Relaxed structures from a DFT study of Mg on B's site in BAs (F-43m)

They can include metastable forms, forms that only their symmetry keeps from distorting, and reference structures, such as a clean host or a free molecule. Many lattices were held, and may come from another functional.

A supercell with the defect (32 As, 31 B and 1 Mg atoms, charge -1), relaxed in r2SCAN:
64
Lattice="0 9.573 0 -9.573 0 0 0 0 9.573" pbc="T T T"
B -4.786 0.001 -0.001
Mg 0.001 0.001 0
B -7.135 2.438 0.016
B -4.786 4.787 -0.001
B 0.001 4.787 -0.001
B -2.436 7.137 0.016
As -3.588 1.194 1.195
As -5.959 3.614 1.189
As -1.195 3.586 1.195
As -8.379 5.985 1.195
As -3.616 5.957 1.189
As -5.987 8.378 1.195
As -8.226 1.347 1.348
As -1.348 8.225 1.348
B -7.135 0.018 2.436
B -9.555 2.438 2.436
B -4.784 2.392 2.391
B -7.181 4.789 2.391
B -2.391 4.785 2.391
B -0.016 7.137 2.436
B -4.788 7.182 2.391
B -2.436 9.557 2.436
As -5.959 1.188 3.616
As -1.195 1.194 3.588
As -8.385 3.614 3.616
As -3.588 3.586 3.588
As -5.987 5.985 3.588
As -1.189 5.957 3.616
As -8.379 8.378 3.588
As -3.616 8.384 3.616
B -4.786 0.001 4.786
B 0.001 0.001 4.786
B -7.181 2.392 4.788
B -2.391 2.392 4.784
B -4.786 4.787 4.786
B 0.001 4.787 4.786
B -7.181 7.182 4.784
B -2.391 7.182 4.788
As -8.379 1.194 5.987
As -3.616 1.188 5.959
As -5.987 3.586 5.987
As -1.189 3.614 5.959
As -8.385 5.957 5.959
As -3.588 5.985 5.987
As -5.959 8.384 5.959
As -1.195 8.378 5.987
B -2.436 0.018 7.135
B -0.016 2.438 7.135
B -9.555 7.137 7.135
B -7.135 9.557 7.135
B -4.788 2.392 7.181
B -7.181 4.785 7.181
B -2.391 4.789 7.181
B -4.784 7.182 7.181
As -1.348 1.346 8.227
As -8.227 8.225 8.227
As -5.987 1.194 8.379
As -8.379 3.586 8.379
As -3.616 3.614 8.385
As -5.959 5.957 8.385
As -1.195 5.985 8.379
As -3.588 8.378 8.379
B -2.436 2.438 9.555
B -7.135 7.137 9.555

A supercell with the defect (108 As, 107 B and 1 Mg atoms, charge -1), relaxed in r2SCAN:
216
Lattice="0 14.3596 0 -14.3596 0 0 0 0 14.3596" pbc="T T T"
B -9.57 0 0
B -4.789 0 0
B -11.914 2.446 0.018
B -7.18 2.395 0
B -9.547 4.812 0.003
B 0 4.789 0
B -11.964 7.18 0
B -7.179 7.18 0
B -2.395 7.18 0
B -4.811 9.548 0.003
B 0 9.571 0
B -2.445 11.914 0.018
B -7.179 11.965 0
As -8.375 1.198 1.198
As -3.59 1.195 1.195
As -10.731 3.629 1.193
As -5.986 3.594 1.197
As -1.195 3.59 1.195
As -13.162 5.984 1.198
As -8.365 5.994 1.197
As -3.594 5.986 1.197
As -10.766 8.374 1.197
As -5.994 8.365 1.197
As -1.198 8.375 1.198
As -3.628 10.731 1.193
As -13.164 10.769 1.195
As -8.374 10.765 1.197
As -10.77 13.164 1.195
As -5.984 13.162 1.198
As -13.004 1.355 1.357
As -1.355 13.004 1.355
B -11.912 0.018 2.447
B -7.179 0 2.395
B -14.342 2.447 2.447
B -9.565 2.399 2.398
B -4.787 2.392 2.391
B -11.961 4.795 2.398
B -7.178 4.789 2.395
B -2.391 4.788 2.391
B -9.57 7.181 2.395
B -4.789 7.179 2.395
B 0 7.18 2.395
B -11.968 9.573 2.391
B -7.18 9.571 2.395
B -2.398 9.565 2.398
B -0.018 11.914 2.445
B -9.572 11.968 2.391
B -4.794 11.962 2.398
B -2.445 14.342 2.445
As -10.73 1.193 3.63
As -5.986 1.197 3.594
As -1.195 1.195 3.59
As -13.167 3.629 3.63
As -8.372 3.593 3.594
As -3.588 3.588 3.588
As -10.766 5.987 3.594
As -5.982 5.982 3.591
As -1.197 5.986 3.594
As -13.163 8.374 3.594
As -8.377 8.377 3.591
As -3.593 8.372 3.593
As -1.193 10.731 3.628
As -10.772 10.772 3.588
As -5.987 10.766 3.593
As -13.164 13.165 3.59
As -8.374 13.162 3.594
As -3.628 13.166 3.628
B -9.547 0.003 4.812
B 0 0 4.789
B -11.961 2.399 4.795
B -7.178 2.396 4.789
B -2.391 2.392 4.787
B -14.357 4.813 4.812
B -9.572 4.788 4.788
B -4.785 4.786 4.785
B -11.964 7.181 4.789
B -7.179 7.18 4.787
B -2.395 7.179 4.789
B -0.003 9.548 4.811
B -9.574 9.574 4.785
B -4.787 9.572 4.787
B -11.968 11.968 4.787
B -7.18 11.965 4.789
B -2.398 11.962 4.794
B -4.811 14.357 4.811
As -13.162 1.198 5.985
As -8.365 1.197 5.995
As -3.594 1.197 5.986
As -10.767 3.593 5.988
As -5.982 3.591 5.982
As -1.197 3.594 5.986
As -13.163 5.994 5.995
As -8.376 5.984 5.984
As -3.591 5.982 5.982
As -10.768 8.377 5.982
As -5.984 8.376 5.984
As -1.197 8.365 5.994
As -13.163 10.765 5.986
As -8.377 10.768 5.982
As -3.593 10.766 5.987
As -10.766 13.162 5.986
As -5.994 13.163 5.994
As -1.198 13.162 5.984
B -11.964 0 7.18
B -7.179 0 7.179
B -2.395 0 7.179
B -9.571 2.395 7.181
B -4.789 2.396 7.178
B 0 2.395 7.18
B -11.964 4.789 7.181
B -7.18 4.787 7.18
B -2.395 4.789 7.178
B -9.572 7.18 7.18
B -4.787 7.18 7.179
B 0 7.18 7.179
B -11.964 9.571 7.178
B -7.179 9.573 7.179
B -2.395 9.571 7.18
B -9.57 11.964 7.178
B -4.789 11.965 7.18
B 0 11.965 7.179
As -10.766 1.196 8.374
As -5.995 1.197 8.365
As -1.198 1.198 8.375
As -13.163 3.593 8.374
As -8.378 3.591 8.378
As -3.594 3.593 8.372
As -10.769 5.982 8.378
As -5.984 5.984 8.376
As -1.197 5.994 8.365
As -13.163 8.365 8.365
As -8.376 8.376 8.376
As -3.591 8.377 8.377
As -10.766 10.766 8.372
As -5.982 10.768 8.377
As -1.197 10.765 8.374
As -13.162 13.161 8.375
As -8.365 13.162 8.365
As -3.594 13.162 8.374
B -4.812 0.003 9.547
B -0.003 4.812 9.547
B -14.357 9.548 9.547
B -9.547 14.357 9.547
B 0 0 9.57
B -11.969 2.391 9.573
B -7.181 2.395 9.571
B -2.398 2.398 9.565
B -9.574 4.785 9.574
B -4.788 4.788 9.572
B -11.964 7.178 9.571
B -7.18 7.18 9.572
B -2.395 7.181 9.57
B -9.572 9.572 9.572
B -4.785 9.574 9.574
B -11.961 11.962 9.565
B -7.178 11.964 9.57
B -2.391 11.968 9.572
As -3.63 1.193 10.73
As -1.193 3.629 10.731
As -13.167 10.73 10.73
As -10.731 13.166 10.731
As -13.165 1.194 10.77
As -8.374 1.196 10.766
As -10.773 3.587 10.773
As -5.988 3.593 10.767
As -13.163 5.985 10.766
As -8.378 5.982 10.769
As -3.594 5.987 10.766
As -10.767 8.372 10.767
As -5.982 8.377 10.768
As -1.197 8.374 10.766
As -8.372 10.766 10.766
As -3.588 10.772 10.772
As -5.986 13.162 10.766
As -1.195 13.164 10.77
B -2.447 0.018 11.912
B -0.018 2.446 11.914
B -14.342 11.913 11.912
B -11.914 14.342 11.914
B -7.18 0 11.964
B -9.573 2.391 11.969
B -4.795 2.399 11.961
B -11.969 4.787 11.969
B -7.181 4.789 11.964
B -2.398 4.795 11.961
B -9.571 7.178 11.964
B -4.789 7.181 11.964
B 0 7.18 11.964
B -11.961 9.565 11.961
B -7.178 9.571 11.964
B -2.391 9.573 11.968
B -9.565 11.962 11.961
B -4.787 11.968 11.968
As -1.357 1.355 13.004
As -13.004 13.002 13.004
As -10.77 1.194 13.166
As -5.985 1.198 13.162
As -13.165 3.589 13.165
As -8.374 3.593 13.163
As -3.63 3.629 13.167
As -10.766 5.985 13.163
As -5.995 5.994 13.163
As -1.198 5.984 13.162
As -13.162 8.375 13.162
As -8.365 8.365 13.163
As -3.594 8.374 13.163
As -10.73 10.73 13.167
As -5.986 10.765 13.163
As -1.195 10.769 13.164
As -8.375 13.161 13.162
As -3.59 13.165 13.164
B -2.447 2.447 14.342
B -11.912 11.913 14.342
Mg -14.358 0.002 14.358
B -4.812 4.813 14.357
B -9.547 9.548 14.357

A supercell with the defect (32 As, 31 B and 1 Mg atoms, charge -1), relaxed in HSE06 with r2SCAN's correction to the forces for the k-mesh:
64
Lattice="0 9.5368 0 -9.5368 0 0 0 0 9.5368" pbc="T T T"
Mg -0.001 -0.001 0.002
B -7.106 2.43 0.013
B -2.428 7.108 0.013
As -3.575 1.189 1.191
As -5.937 3.6 1.185
As -1.191 3.573 1.191
As -3.603 5.934 1.185
As -8.348 5.962 1.191
As -5.964 8.346 1.191
As -8.192 1.345 1.346
As -1.349 8.188 1.348
B -7.107 0.015 2.428
B -9.521 2.43 2.428
B -4.766 2.383 2.381
B -7.154 4.771 2.381
B -2.381 4.768 2.381
B -0.013 7.108 2.428
B -4.769 7.156 2.381
B -2.428 9.524 2.428
As -5.937 1.183 3.602
As -1.191 1.189 3.575
As -8.353 3.6 3.602
As -3.575 3.573 3.575
As -1.185 5.934 3.603
As -5.964 5.962 3.575
As -8.348 8.346 3.575
As -3.603 8.352 3.603
B -9.536 0.001 4.767
B -4.768 0.001 4.768
B -7.153 2.384 4.768
B -2.381 2.383 4.766
B -9.536 4.769 4.768
B -4.767 4.77 4.767
B -7.154 7.155 4.766
B -2.381 7.156 4.769
As -3.602 1.183 5.937
As -1.186 3.6 5.937
As -8.353 5.935 5.937
As -5.937 8.351 5.937
As -8.347 1.189 5.964
As -5.964 3.573 5.964
As -3.575 5.962 5.964
As -1.191 8.346 5.964
B -2.428 0.015 7.107
B -0.013 2.43 7.107
B -9.521 7.109 7.107
B -7.107 9.524 7.107
B -4.768 2.384 7.153
B -7.153 4.768 7.153
B -2.381 4.771 7.153
B -4.766 7.155 7.153
As -1.346 1.344 8.192
As -8.192 8.191 8.192
As -5.964 1.189 8.347
As -8.347 3.573 8.347
As -1.191 5.962 8.348
As -3.575 8.346 8.348
As -3.602 3.6 8.353
As -5.937 5.935 8.353
B -4.767 0.001 9.536
B -2.428 2.43 9.521
B -9.536 4.769 9.536
B -4.768 4.769 9.536
B -7.107 7.109 9.521

A supercell with the defect (32 As, 31 B and 1 Mg atoms, charge -1), relaxed in PBEsol with r2SCAN's correction to the forces for the k-mesh:
64
Lattice="0 9.5552 0 -9.5552 0 0 0 0 9.5552" pbc="T T T"
B -7.12 2.435 0.012
B -4.777 4.779 -0.001
B -2.433 7.122 0.013
Mg -0.001 9.554 0.003
As -3.581 1.191 1.193
As -5.948 3.607 1.187
As -1.193 3.579 1.193
As -3.609 5.946 1.187
As -8.364 5.974 1.193
As -5.976 8.362 1.193
As -8.205 1.35 1.35
As -1.354 8.201 1.354
B -7.121 0.015 2.432
B -9.541 2.435 2.432
B -4.775 2.387 2.386
B -7.168 4.78 2.386
B -2.386 4.777 2.386
B -0.013 7.122 2.433
B -4.778 7.169 2.386
B -2.433 9.542 2.433
As -5.948 1.185 3.609
As -1.193 1.191 3.581
As -8.37 3.608 3.609
As -3.581 3.58 3.581
As -1.187 5.946 3.609
As -5.976 5.974 3.581
As -8.364 8.362 3.581
As -3.609 8.368 3.609
B -9.554 0.001 4.777
B -4.777 0.001 4.777
B -7.167 2.388 4.777
B -2.386 2.387 4.775
B -4.777 4.779 4.777
B 0.001 4.779 4.777
B -7.168 7.17 4.775
B -2.386 7.169 4.778
As -3.609 1.185 5.948
As -1.187 3.607 5.948
As -8.37 5.946 5.948
As -5.948 8.368 5.948
As -8.364 1.192 5.976
As -5.976 3.58 5.975
As -3.581 5.974 5.976
As -1.193 8.362 5.976
B -2.432 0.015 7.121
B -0.012 2.435 7.12
B -9.541 7.123 7.121
B -7.121 9.543 7.121
B -4.777 2.388 7.167
B -7.167 4.778 7.167
B -2.386 4.78 7.168
B -4.776 7.17 7.168
As -1.349 1.349 8.206
As -8.206 8.206 8.206
As -5.976 1.192 8.364
As -8.364 3.579 8.364
As -3.609 3.608 8.37
As -5.948 5.946 8.37
As -1.193 5.974 8.364
As -3.581 8.362 8.364
B -2.432 2.434 9.54
B -7.121 7.123 9.54
B -4.777 0.001 9.554
B -9.554 4.779 9.554
